Relaxed structures: Cs2PtCl2Br2

One point defect at a time was put into Cs2PtCl2Br2: Cl vacancy; Br vacancy; Pt-on-Br antisite. The perfect cell has 28 atoms. Its lattice was held, and the atoms relaxed.

Cs2PtCl2Br2 (Pmm2), relaxed in r2SCAN+D3(BJ)-ATM:
{"group": "Pmm2", "cell": {"a": 4.807, "b": 7.511, "c": 7.5}, "sites": [["Br", "2h", 0.5, 0.231, 0.7119], ["Cl", "2h", 0.5, 0.2186, 0.2623], ["Cs", "1a", 0, 0, 0.9998], ["Cs", "1b", 0, 0.5, 0.4603], ["Pt", "1c", 0.5, 0, 0.4824]]}

A neutral Cl vacancy in Cs2PtCl2Br2 (Pmm2), 28-atom cell, spin-polarized, relaxed in HSE06:
27
Lattice="0 7.6909 7.688 0 -7.6909 7.688 9.7311 0 7.688" pbc="T T T"
Pt 2.433 -0.133 3.729
Br 2.433 1.785 5.231
Br 2.433 -1.918 5.603
Cs 0.072 0.028 7.604
Cs 4.793 0.028 7.604
Cl 2.433 6.072 9.629
Cl 7.276 -1.606 9.736
Cl 7.292 1.668 9.734
Cl 2.433 -1.688 9.802
Cl 2.433 1.583 9.817
Cs 4.939 -3.785 11.299
Cs 0.068 3.91 11.26
Cs 4.798 3.91 11.26
Pt 7.287 0.033 11.38
Pt 2.433 -0.06 11.458
Br 7.325 -5.934 13.103
Br 7.31 -1.695 13.101
Br 7.271 1.757 13.103
Br 7.286 5.996 13.101
Br 2.433 -1.79 13.172
Br 2.433 1.668 13.179
Cs 4.921 -0.065 15.356
Cs 9.676 7.626 15.356
Cl 7.321 -1.606 17.424
Cl 7.305 1.668 17.422
Cs 9.658 -3.785 18.987
Pt 7.309 0.033 19.068

A neutral Cl vacancy in Cs2PtCl2Br2 (Pmm2), 28-atom cell, spin-polarized, relaxed in PBEsol:
27
Lattice="0 7.4656 7.4621 0 -7.4656 7.4621 9.5644 0 7.4621" pbc="T T T"
Pt 2.391 -0.13 3.624
Br 2.391 1.747 5.139
Br 2.391 -1.886 5.463
Cs 0.057 0.029 7.39
Cs 4.725 0.029 7.39
Cl 2.391 5.859 9.327
Cl 7.147 -1.601 9.409
Cl 7.158 1.656 9.408
Cl 2.391 -1.67 9.462
Cl 2.391 1.583 9.478
Cs 0.054 3.798 10.915
Cs 4.728 3.798 10.915
Cs 4.837 -3.693 10.951
Pt 7.155 0.029 11.043
Pt 2.391 -0.05 11.11
Br 7.206 -5.721 12.757
Br 2.391 -1.768 12.82
Br 7.172 -1.689 12.756
Br 2.391 1.678 12.813
Br 7.141 1.745 12.757
Br 7.175 5.777 12.756
Cs 4.819 -0.037 14.926
Cs 9.527 7.429 14.926
Cl 7.199 -1.601 16.871
Cl 7.189 1.656 16.87
Cs 9.51 -3.693 18.413
Pt 7.192 0.029 18.505

A neutral Cl vacancy in Cs2PtCl2Br2 (Pmm2), 28-atom cell, spin-polarized, relaxed in r2SCAN:
27
Lattice="0 7.5947 7.5866 0 -7.5947 7.5866 9.6797 0 7.5866" pbc="T T T"
Pt 2.42 -0.12 3.673
Br 2.42 1.771 5.209
Br 2.42 -1.913 5.547
Cs 0.06 0.028 7.515
Cs 4.779 0.028 7.515
Cs 9.642 -0.036 7.596
Cl 2.42 5.966 9.493
Cl 2.42 -1.682 9.633
Cl 7.229 -1.616 9.581
Cl 7.237 1.67 9.58
Cl 2.42 1.599 9.65
Cs 4.895 -3.761 11.121
Cs 0.054 3.861 11.094
Cs 4.786 3.861 11.094
Pt 7.236 0.028 11.233
Pt 2.42 -0.05 11.298
Br 7.295 -5.834 12.96
Br 2.42 -1.785 13.019
Br 7.255 -1.706 12.959
Br 2.42 1.691 13.017
Br 7.225 1.761 12.96
Br 7.265 5.889 12.959
Cs 4.878 -0.036 15.182
Cl 7.29 -1.616 17.168
Cl 7.283 1.67 17.167
Cs 9.625 -3.761 18.708
Pt 7.284 0.028 18.82

A neutral Cl vacancy in Cs2PtCl2Br2 (Pmm2), 28-atom cell, spin-polarized, relaxed in r2SCAN+D3(BJ)-ATM:
27
Lattice="0 7.5108 7.4996 0 -7.5108 7.4996 9.6134 0 7.4996" pbc="T T T"
Pt 2.403 -0.12 3.631
Br 2.403 1.763 5.17
Br 2.403 -1.911 5.501
Cs 0.055 0.03 7.427
Cs 4.752 0.03 7.427
Cs 9.588 -0.02 7.523
Cl 2.403 5.878 9.37
Cl 2.403 -1.675 9.5
Cl 7.173 -1.614 9.456
Cl 2.403 1.603 9.519
Cl 7.18 1.669 9.455
Cs 4.849 -3.735 10.971
Cs 0.046 3.819 10.957
Cs 4.761 3.819 10.957
Pt 7.176 0.028 11.108
Pt 2.403 -0.045 11.166
Br 7.25 -5.751 12.832
Br 7.188 -1.706 12.831
Br 7.17 1.76 12.832
Br 7.232 5.805 12.831
Br 2.403 -1.78 12.884
Br 2.403 1.696 12.882
Cs 4.832 -0.02 15.023
Cl 7.247 -1.614 16.955
Cl 7.24 1.669 16.955
Cs 9.571 -3.735 18.471
Pt 7.244 0.028 18.607

A neutral Br vacancy in Cs2PtCl2Br2 (Pmm2), 28-atom cell, spin-polarized, relaxed in HSE06:
27
Lattice="0 7.6909 7.688 0 -7.6909 7.688 9.7311 0 7.688" pbc="T T T"
Cs 0.063 -0.002 0.063
Pt 2.433 -0.05 3.577
Br 2.433 -1.56 5.492
Cs 4.921 -0.041 7.721
Cl 2.433 5.863 9.546
Cl 2.433 -1.701 9.686
Cl 2.433 1.581 9.696
Cl 2.433 -5.94 9.792
Cl 7.292 -1.623 9.778
Cl 7.277 1.653 9.777
Cs 4.912 -3.839 11.193
Pt 2.433 -0.068 11.333
Cs 0.067 3.927 11.278
Cs 4.799 3.927 11.278
Pt 7.286 0.017 11.424
Br 7.292 -5.945 13.14
Br 2.433 -1.797 13.055
Br 7.269 -1.714 13.14
Br 2.433 1.657 13.055
Br 7.305 1.746 13.14
Br 7.327 5.977 13.14
Cs 4.802 -0.002 15.439
Cs 9.676 -0.041 15.409
Cl 7.305 -1.623 17.466
Cl 7.32 1.653 17.465
Cs 9.685 -3.839 18.881
Pt 7.31 0.017 19.112

A neutral Br vacancy in Cs2PtCl2Br2 (Pmm2), 28-atom cell, spin-polarized, relaxed in PBEsol:
27
Lattice="0 7.4656 7.4621 0 -7.4656 7.4621 9.5644 0 7.4621" pbc="T T T"
Cs 0.052 0.007 0.071
Pt 2.391 -0.061 3.464
Br 2.391 -1.577 5.344
Cs 4.821 -0.026 7.48
Cl 2.391 5.659 9.236
Cl 2.391 -1.683 9.372
Cl 7.155 -1.613 9.449
Cl 2.391 1.586 9.383
Cl 7.145 1.646 9.448
Cl 2.391 -5.749 9.468
Cs 4.812 -3.74 10.886
Cs 0.052 3.809 10.944
Cs 4.73 3.809 10.944
Pt 2.391 -0.056 11.007
Pt 7.151 0.017 11.083
Br 2.391 -1.765 12.729
Br 2.391 1.662 12.719
Br 7.184 -5.73 12.793
Br 7.137 -1.703 12.792
Br 7.163 1.736 12.793
Br 7.209 5.762 12.792
Cs 9.526 -0.026 14.942
Cs 4.73 0.007 14.995
Cl 7.192 -1.613 16.911
Cl 7.202 1.646 16.91
Cs 9.534 -3.74 18.349
Pt 7.196 0.017 18.545

A neutral Br vacancy in Cs2PtCl2Br2 (Pmm2), 28-atom cell, spin-polarized, relaxed in r2SCAN:
27
Lattice="0 7.5947 7.5866 0 -7.5947 7.5866 9.6797 0 7.5866" pbc="T T T"
Cs 0.051 0.003 0.069
Pt 2.42 -0.044 3.536
Br 2.42 -1.585 5.426
Cs 4.88 -0.023 7.607
Cl 2.42 5.769 9.399
Cl 2.42 -1.697 9.542
Cl 2.42 -5.857 9.63
Cl 7.242 -1.631 9.619
Cl 2.42 1.601 9.555
Cl 7.229 1.658 9.618
Cs 4.872 -3.807 11.059
Cs 0.055 3.872 11.118
Cs 4.785 3.872 11.118
Pt 2.42 -0.056 11.196
Pt 7.235 0.014 11.271
Br 2.42 -1.786 12.928
Br 2.42 1.677 12.922
Br 7.276 -5.844 12.993
Br 7.224 -1.723 12.992
Br 7.244 1.75 12.993
Br 7.296 5.872 12.992
Cs 4.789 0.003 15.243
Cs 9.64 -0.023 15.194
Cl 7.277 -1.631 17.206
Cl 7.291 1.658 17.205
Cs 9.648 -3.807 18.646
Pt 7.285 0.014 18.857

A neutral Br vacancy in Cs2PtCl2Br2 (Pmm2), 28-atom cell, spin-polarized, relaxed in r2SCAN+D3(BJ)-ATM:
27
Lattice="0 7.5108 7.4996 0 -7.5108 7.4996 9.6134 0 7.4996" pbc="T T T"
Cs 0.043 0.007 0.068
Pt 2.403 -0.05 3.503
Br 2.403 -1.602 5.38
Cs 4.834 -0.007 7.501
Cl 2.403 5.689 9.275
Cl 2.403 -1.69 9.421
Cl 2.403 1.607 9.436
Cl 2.403 -5.784 9.508
Cl 7.178 -1.628 9.49
Cl 7.171 1.657 9.491
Cs 4.829 -3.775 10.941
Cs 0.047 3.828 10.983
Cs 4.759 3.828 10.983
Pt 2.403 -0.051 11.074
Pt 7.175 0.015 11.142
Br 2.403 -1.779 12.806
Br 2.403 1.681 12.799
Br 7.235 -5.761 12.863
Br 7.169 -1.721 12.862
Br 7.185 1.75 12.863
Br 7.251 5.789 12.862
Cs 9.586 -0.007 15.001
Cs 4.763 0.007 15.067
Cl 7.242 -1.628 16.99
Cl 7.249 1.657 16.99
Cs 9.591 -3.775 18.44
Pt 7.245 0.015 18.641

A neutral Pt-on-Br antisite in Cs2PtCl2Br2 (Pmm2), 28-atom cell, spin-polarized, relaxed in HSE06:
28
Lattice="0 7.6909 7.688 0 -7.6909 7.688 9.7311 0 7.688" pbc="T T T"
Pt 2.433 0.049 3.736
Pt 2.433 1.785 5.442
Br 2.433 -1.661 5.466
Cs 4.871 -0.018 7.677
Cl 2.433 -1.656 9.734
Cl 7.31 -1.64 9.747
Cl 2.433 1.62 9.745
Cl 7.29 1.635 9.747
Cl 2.433 6.033 9.731
Cl 2.433 -6.013 9.774
Cs 4.873 -3.855 11.21
Cs 0.012 3.855 11.259
Cs 4.853 3.855 11.259
Pt 2.433 -0.026 11.384
Pt 7.297 -0.002 11.392
Br 7.304 -5.965 13.111
Br 2.433 -1.761 13.104
Br 7.291 -1.732 13.11
Br 2.433 1.701 13.106
Br 7.292 1.726 13.111
Br 7.305 5.959 13.11
Cs 0.008 -0.004 15.376
Cs 4.857 -0.004 15.376
Cs 9.725 -0.018 15.365
Cl 7.286 -1.64 17.435
Cl 7.307 1.635 17.435
Cs 9.724 -3.855 18.898
Pt 7.3 -0.002 19.08

A neutral Pt-on-Br antisite in Cs2PtCl2Br2 (Pmm2), 28-atom cell, spin-polarized, relaxed in PBEsol:
28
Lattice="0 7.4656 7.4621 0 -7.4656 7.4621 9.5644 0 7.4621" pbc="T T T"
Pt 2.391 0.055 3.613
Br 2.391 -1.65 5.336
Pt 2.391 1.797 5.288
Cs 0.028 0.038 7.428
Cs 4.754 0.038 7.428
Cl 2.391 -5.805 9.419
Cl 2.391 -1.652 9.418
Cl 7.172 -1.63 9.418
Cl 7.161 1.627 9.417
Cl 2.391 5.829 9.42
Cl 2.391 1.604 9.452
Cs 0.008 -3.76 10.907
Cs 4.774 -3.76 10.907
Cs -0.001 3.725 10.934
Cs 4.783 3.725 10.934
Pt 2.391 -0.044 11.07
Pt 7.171 -0.002 11.051
Br 7.181 -5.749 12.763
Br 2.391 -1.777 12.778
Br 7.181 -1.72 12.762
Br 2.391 1.674 12.785
Br 7.166 1.717 12.763
Br 7.165 5.746 12.762
Cs 4.798 -0.011 14.915
Cs 9.548 7.455 14.915
Cl 7.175 -1.63 16.88
Cl 7.186 1.627 16.879
Pt 7.175 -0.002 18.514

A neutral Pt-on-Br antisite in Cs2PtCl2Br2 (Pmm2), 28-atom cell, spin-polarized, relaxed in r2SCAN:
28
Lattice="0 7.5947 7.5866 0 -7.5947 7.5866 9.6797 0 7.5866" pbc="T T T"
Pt 2.42 0.043 3.683
Br 2.42 -1.678 5.414
Pt 2.42 1.782 5.368
Cs 0.013 0.012 7.573
Cs 4.827 0.012 7.573
Cl 2.42 -5.923 9.604
Cl 2.42 -1.66 9.586
Cl 7.263 -1.643 9.591
Cl 2.42 1.626 9.606
Cl 7.252 1.643 9.59
Cl 2.42 5.923 9.57
Cs 0.002 -3.809 11.07
Cs 4.838 -3.809 11.07
Cs 0.005 3.797 11.102
Cs 4.834 3.797 11.102
Pt 2.42 -0.029 11.248
Pt 7.26 0 11.242
Br 7.262 -5.859 12.966
Br 2.42 -1.775 12.971
Br 7.262 -1.735 12.965
Br 2.42 1.705 12.975
Br 7.257 1.735 12.966
Br 7.257 5.859 12.965
Cs 4.843 -0.008 15.173
Cs 9.676 7.587 15.173
Cl 7.256 -1.643 17.177
Cl 7.268 1.643 17.177
Pt 7.26 0 18.829

A neutral Pt-on-Br antisite in Cs2PtCl2Br2 (Pmm2), 28-atom cell, spin-polarized, relaxed in r2SCAN+D3(BJ)-ATM:
28
Lattice="0 7.5108 7.4996 0 -7.5108 7.4996 9.6134 0 7.4996" pbc="T T T"
Pt 2.403 0.043 3.643
Pt 2.403 1.784 5.328
Br 2.403 -1.681 5.37
Cs 0.012 0.013 7.484
Cs 4.794 0.013 7.484
Cl 2.403 5.841 9.443
Cl 2.403 -5.841 9.478
Cl 2.403 -1.661 9.459
Cl 7.212 -1.641 9.465
Cl 2.403 1.623 9.479
Cl 7.201 1.642 9.464
Cs 0 -3.768 10.937
Cs 4.806 -3.768 10.937
Cs 0.006 3.756 10.966
Cs 4.801 3.756 10.966
Pt 2.403 -0.032 11.12
Pt 7.209 0.001 11.116
Br 7.213 -5.775 12.837
Br 2.403 -1.777 12.843
Br 7.211 -1.735 12.837
Br 2.403 1.704 12.843
Br 7.207 1.735 12.837
Br 7.209 5.776 12.837
Cs 4.809 -0.006 14.999
Cs 9.611 7.505 14.999
Cl 7.208 -1.641 16.964
Cl 7.219 1.642 16.964
Pt 7.211 0.001 18.615
